Relaxed structures: WMoO6

Hydrostatic pressure was applied to WMoO6. The atoms and the lattice relaxed at each pressure.

WMoO6 (Pmm2), at 5 GPa, relaxed in PBE (VASP):
{"group": "Pmm2", "cell": {"a": 3.768, "b": 7.49, "c": 3.938}, "sites": [["Mo", "1b", 0, 0.5, 0.9228], ["O", "1a", 0, 0, 0.5196], ["O", "1b", 0, 0.5, 0.4858], ["O", "1c", 0.5, 0, 0.0141], ["O", "1d", 0.5, 0.5, 0.9851], ["O", "2g", 0, 0.2511, 0.0015], ["W", "1a", 0, 0, 0.0697]]}

WMoO6 (Pmm2), at 10 GPa, relaxed in PBE (VASP):
{"group": "Pmm2", "cell": {"a": 3.745, "b": 7.44, "c": 3.883}, "sites": [["Mo", "1b", 0, 0.5, 0.9214], ["O", "1a", 0, 0, 0.5267], ["O", "1b", 0, 0.5, 0.4782], ["O", "1c", 0.5, 0, 0.0159], ["O", "1d", 0.5, 0.5, 0.9831], ["O", "2g", 0, 0.2513, 0.0023], ["W", "1a", 0, 0, 0.0702]]}

WMoO6 (Pmm2), at 20 GPa, relaxed in PBE (VASP) (doubtful):
{"group": "Pmm2", "cell": {"a": 3.7, "b": 7.339, "c": 3.815}, "sites": [["Mo", "1b", 0, 0.5, 0.9147], ["O", "1a", 0, 0, 0.5386], ["O", "1b", 0, 0.5, 0.4653], ["O", "1c", 0.5, 0, 0.0194], ["O", "1d", 0.5, 0.5, 0.9783], ["O", "2g", 0, 0.2516, 0.0038], ["W", "1a", 0, 0, 0.0761]]}
